Relaxed structures: V2MoMn

Films of V2MoMn with (110) faces were cut to different thicknesses. Each has the bulk's composition, and bare surfaces. The in-plane lattice was held at the bulk's, and all atoms relaxed.

V2MoMn (F-43m), relaxed in PBEsol:
{"group": "F-43m", "cell": {"a": 5.886}, "sites": [["Mn", "4d", 0.25, 0.25, 0.75], ["Mo", "4b", 0, 0, 0.5], ["V", "4a", 0, 0, 0], ["V", "4c", 0.25, 0.25, 0.25]]}

The (110) surface of V2MoMn (F-43m), 4.2 Å film, relaxed in r2SCAN:
8
Lattice="5.9232 0 0 0 4.1884 0 0 0 15.081" pbc="T T F"
V 4.439 0 6.455
Mo 0.071 2.094 6.528
V 2.912 2.094 6.594
Mn 1.463 0 6.785
Mn 4.424 2.094 8.296
V 5.874 0 8.487
Mo 3.032 0 8.553
V 1.477 2.094 8.626

The (110) surface of V2MoMn (F-43m), 4.2 Å film, relaxed in PBEsol:
8
Lattice="5.8858 0 0 0 4.1619 0 0 0 15.081" pbc="T T F"
V 4.411 0 6.484
Mo 0.067 2.081 6.53
V 2.894 2.081 6.607
Mn 1.457 0 6.773
Mn 4.4 2.081 8.308
V 5.837 0 8.474
Mo 3.01 0 8.551
V 1.468 2.081 8.597

The (110) surface of V2MoMn (F-43m), 6.2 Å film, relaxed in r2SCAN:
12
Lattice="5.9232 0 0 0 4.1884 0 0 0 17.1619" pbc="T T F"
V 4.44 0 6.485
Mo 0.036 2.094 6.502
V 2.932 2.094 6.524
Mn 1.475 0 6.682
Mo 2.995 0 8.581
V 5.904 0 8.581
V 1.462 2.094 8.581
Mn 4.451 2.094 8.581
Mn 1.475 0 10.48
V 2.932 2.094 10.638
V 4.44 0 10.677
Mo 0.036 2.094 10.659

The (110) surface of V2MoMn (F-43m), 6.2 Å film, relaxed in PBEsol:
12
Lattice="5.8858 0 0 0 4.1619 0 0 0 17.1619" pbc="T T F"
V 4.411 0 6.508
Mo 0.035 2.081 6.515
V 2.915 2.081 6.535
Mn 1.463 0 6.691
Mo 2.977 0 8.581
V 5.864 0 8.581
V 1.458 2.081 8.581
Mn 4.424 2.081 8.581
Mn 1.463 0 10.471
Mo 0.035 2.081 10.647
V 2.915 2.081 10.626
V 4.411 0 10.654

The (110) surface of V2MoMn (F-43m), 8.3 Å film, relaxed in r2SCAN:
16
Lattice="5.9232 0 0 0 4.1884 0 0 0 19.2429" pbc="T T F"
V 4.44 0 6.466
Mo 0.018 2.094 6.494
V 2.931 2.094 6.537
Mn 1.473 0 6.69
V 0 0 8.545
Mn 4.445 2.094 8.518
Mo 2.981 0 8.578
V 1.482 2.094 8.594
V 4.444 0 10.648
Mn 1.484 0 10.725
Mo 0.019 2.094 10.665
V 2.961 2.094 10.698
Mn 4.435 2.094 12.553
Mo 2.979 0 12.749
V 5.893 0 12.706
V 1.478 2.094 12.776

The (110) surface of V2MoMn (F-43m), 8.3 Å film, relaxed in PBEsol:
16
Lattice="5.8858 0 0 0 4.1619 0 0 0 19.2429" pbc="T T F"
V 4.412 0 6.512
Mo 0.019 2.081 6.514
V 2.919 2.081 6.558
Mn 1.465 0 6.699
Mn 4.415 2.081 8.537
Mo 2.959 0 8.588
V 5.883 0 8.552
V 1.472 2.081 8.595
V 4.414 0 10.648
Mn 1.472 0 10.706
Mo 0.016 2.081 10.655
V 2.94 2.081 10.691
Mn 4.408 2.081 12.544
Mo 2.961 0 12.729
V 5.862 0 12.685
V 1.469 2.081 12.73

The (110) surface of V2MoMn (F-43m), 10.4 Å film, relaxed in r2SCAN:
20
Lattice="5.9232 0 0 0 4.1884 0 0 0 21.3238" pbc="T T F"
V 4.438 0 6.448
Mo 0.012 2.094 6.499
V 2.934 2.094 6.534
Mn 1.477 0 6.678
Mn 4.449 2.094 8.522
Mo 2.98 0 8.57
V 5.921 0 8.554
V 1.476 2.094 8.577
Mn 1.483 0 10.662
V 4.45 0 10.662
Mo 0.007 2.094 10.662
V 2.956 2.094 10.662
V 1.476 2.094 12.747
Mo 2.98 0 12.754
V 5.921 0 12.77
Mn 4.449 2.094 12.802
Mn 1.477 0 14.646
Mo 0.012 2.094 14.825
V 2.934 2.094 14.79
V 4.438 0 14.876

The (110) surface of V2MoMn (F-43m), 10.4 Å film, relaxed in PBEsol:
20
Lattice="5.8858 0 0 0 4.1619 0 0 0 21.3238" pbc="T T F"
V 4.408 0 6.502
Mo 0.012 2.081 6.524
V 2.922 2.081 6.553
Mn 1.466 0 6.699
Mn 4.42 2.081 8.541
Mo 2.96 0 8.583
V 5.883 0 8.566
V 1.469 2.081 8.588
Mn 1.474 0 10.662
V 4.421 0 10.662
Mo 0.006 2.081 10.662
V 2.938 2.081 10.662
Mo 2.96 0 12.74
V 1.469 2.081 12.736
V 5.883 0 12.758
Mn 4.42 2.081 12.783
Mn 1.466 0 14.625
V 4.408 0 14.822
Mo 0.012 2.081 14.799
V 2.922 2.081 14.771
